Relaxed structures: CaNi2P2

In CaNi2P2, every Ca atom was replaced by Ba or La. Each began in the structure of CaNi2P2, and the atoms and the lattice relaxed within its symmetry.

BaNi2P2 (I4/mmm), relaxed in PBE (Quantum ESPRESSO):
{"group": "I4/mmm", "cell": {"a": 3.941, "c": 11.982}, "sites": [["Ba", "2a", 0, 0, 0], ["Ni", "4d", 0, 0.5, 0.25], ["P", "4e", 0, 0, 0.3413]]}

LaNi2P2 (I4/mmm), held on the lattice of CaNi2P2, relaxed in PBEsol (our DFT code):
{"group": "I4/mmm", "cell": {"a": 3.862, "c": 9.259}, "sites": [["La", "2a", 0, 0, 0], ["Ni", "4d", 0, 0.5, 0.25], ["P", "4e", 0, 0, 0.3728]]}

LaNi2P2 (I4/mmm), held on the lattice of CaNi2P2, relaxed in PBE (Quantum ESPRESSO):
{"group": "I4/mmm", "cell": {"a": 3.919, "c": 9.369}, "sites": [["La", "2a", 0, 0, 0], ["Ni", "4d", 0, 0.5, 0.25], ["P", "4e", 0, 0, 0.3728]]}

LaNi2P2 (I4/mmm), held on the lattice of CaNi2P2, relaxed in r2SCAN (our DFT code):
{"group": "I4/mmm", "cell": {"a": 3.888, "c": 9.314}, "sites": [["La", "2a", 0, 0, 0], ["Ni", "4d", 0, 0.5, 0.25], ["P", "4e", 0, 0, 0.3715]]}
